Relaxed structures: BiFeO3

Shear strain was applied to BiFeO3 between [1-100] and [11-20]. The strain is the decrease of the right angle between them, in hundredths of a radian. Only the atoms relaxed in the strained cells.

BiFeO3 (R3c), +1.8% shear strain between [1-100] and [11-20], spin-polarized, relaxed in HSE06:
10
Lattice="-1.5842 2.7729 -4.6574 3.2186 0.029 -4.6574 -1.6344 -2.8018 -4.6574" pbc="T T T"
Bi 0 -0.003 -13.934
Fe 0.005 -0.01 -10.884
O 2.054 -1.273 -7.674
O -2.16 -1.164 -7.667
O 0.117 2.449 -7.684
Bi 0.001 -0.001 -6.948
O 1.065 1.151 -5.355
O 0.448 -1.483 -5.346
O -1.525 0.345 -5.337
Fe -0.005 -0.011 -3.898

BiFeO3 (R3c), +1.8% shear strain between [1-100] and [11-20], spin-polarized, relaxed in PBEsol:
10
Lattice="-1.5754 2.7575 -4.5496 3.2008 0.0288 -4.5496 -1.6253 -2.7863 -4.5496" pbc="T T T"
Fe 0.004 -0.009 -10.611
O 2.002 -1.234 -7.472
O -2.097 -1.136 -7.465
O 0.114 2.379 -7.482
Bi -0.001 0 -6.881
O 0.398 -1.507 -5.199
O -1.525 0.395 -5.189
O 1.108 1.122 -5.206
Fe -0.004 -0.01 -3.787
Bi 0.001 -0.001 -0.057

BiFeO3 (R3c), +1.8% shear strain between [1-100] and [11-20], spin-polarized, relaxed in r2SCAN:
10
Lattice="-1.585 2.7743 -4.6224 3.2202 0.029 -4.6224 -1.6352 -2.8033 -4.6224" pbc="T T T"
Fe 0.005 -0.01 -10.795
O 2.039 -1.259 -7.603
O -2.139 -1.155 -7.598
O 0.118 2.428 -7.617
Bi 0.002 -0.003 -6.938
O 0.427 -1.496 -5.297
O -1.531 0.367 -5.283
O 1.085 1.143 -5.303
Bi -1.586 2.77 -4.627
Fe -0.005 -0.01 -3.861

BiFeO3 (R3c), +3.6% shear strain between [1-100] and [11-20], spin-polarized, relaxed in HSE06:
10
Lattice="-1.5591 2.7584 -4.6574 3.2186 0.0579 -4.6574 -1.6595 -2.8163 -4.6574" pbc="T T T"
Bi -0.002 -0.009 -13.936
Fe 0.01 -0.019 -10.884
O -2.163 -1.185 -7.659
O 2.043 -1.25 -7.669
O 0.149 2.458 -7.696
Bi 0.004 -0.002 -6.949
O 1.067 1.161 -5.364
O 0.434 -1.473 -5.35
O -1.531 0.341 -5.325
Fe -0.01 -0.022 -3.898

BiFeO3 (R3c), +3.6% shear strain between [1-100] and [11-20], spin-polarized, relaxed in PBEsol:
10
Lattice="-1.5505 2.7431 -4.5496 3.2008 0.0576 -4.5496 -1.6503 -2.8007 -4.5496" pbc="T T T"
Fe 0.008 -0.018 -10.611
O -2.099 -1.157 -7.458
O 1.992 -1.212 -7.47
O 0.146 2.388 -7.491
Bi -0.003 0.001 -6.881
O 0.384 -1.499 -5.201
O -1.531 0.389 -5.18
O 1.109 1.13 -5.214
Fe -0.007 -0.019 -3.787
Bi 0.002 -0.003 -0.057

BiFeO3 (R3c), +3.6% shear strain between [1-100] and [11-20], spin-polarized, relaxed in r2SCAN:
10
Lattice="-1.5599 2.7598 -4.6224 3.2202 0.058 -4.6224 -1.6603 -2.8178 -4.6224" pbc="T T T"
Fe 0.009 -0.019 -10.795
O -2.141 -1.176 -7.59
O 2.027 -1.235 -7.599
O 0.15 2.437 -7.628
Bi 0.004 -0.005 -6.939
O 0.414 -1.486 -5.3
O -1.538 0.364 -5.271
O 1.087 1.152 -5.312
Bi -1.562 2.749 -4.628
Fe -0.009 -0.021 -3.861

BiFeO3 (R3c), +5.4% shear strain between [1-100] and [11-20], spin-polarized, relaxed in HSE06:
10
Lattice="-1.534 2.7439 -4.6574 3.2186 0.0869 -4.6574 -1.6845 -2.8308 -4.6574" pbc="T T T"
Fe 0.015 -0.028 -10.883
Bi 1.682 2.815 -9.28
O -2.165 -1.206 -7.652
O 2.028 -1.225 -7.665
O 0.179 2.464 -7.706
Bi 0.007 0 -6.951
O 0.421 -1.465 -5.351
O 1.071 1.17 -5.374
O -1.537 0.341 -5.313
Fe -0.016 -0.035 -3.896

BiFeO3 (R3c), +5.4% shear strain between [1-100] and [11-20], spin-polarized, relaxed in PBEsol:
10
Lattice="-1.5255 2.7287 -4.5496 3.2008 0.0864 -4.5496 -1.6752 -2.8152 -4.5496" pbc="T T T"
Fe 0.011 -0.027 -10.611
O -2.102 -1.18 -7.45
O 1.983 -1.19 -7.469
O 0.177 2.396 -7.5
Bi -0.004 0.003 -6.881
O 0.371 -1.49 -5.202
O -1.538 0.382 -5.171
O 1.109 1.139 -5.222
Fe -0.01 -0.029 -3.786
Bi 0.003 -0.005 -0.057

BiFeO3 (R3c), +5.4% shear strain between [1-100] and [11-20], spin-polarized, relaxed in r2SCAN:
10
Lattice="-1.5348 2.7453 -4.6224 3.2202 0.0869 -4.6224 -1.6854 -2.8322 -4.6224" pbc="T T T"
Fe 0.014 -0.028 -10.794
O -2.143 -1.197 -7.583
O 2.016 -1.21 -7.595
O 0.181 2.445 -7.638
Bi 0.006 -0.005 -6.94
O 0.4 -1.477 -5.302
O -1.544 0.361 -5.259
O 1.088 1.161 -5.321
Bi -1.538 2.728 -4.629
Fe -0.014 -0.033 -3.86
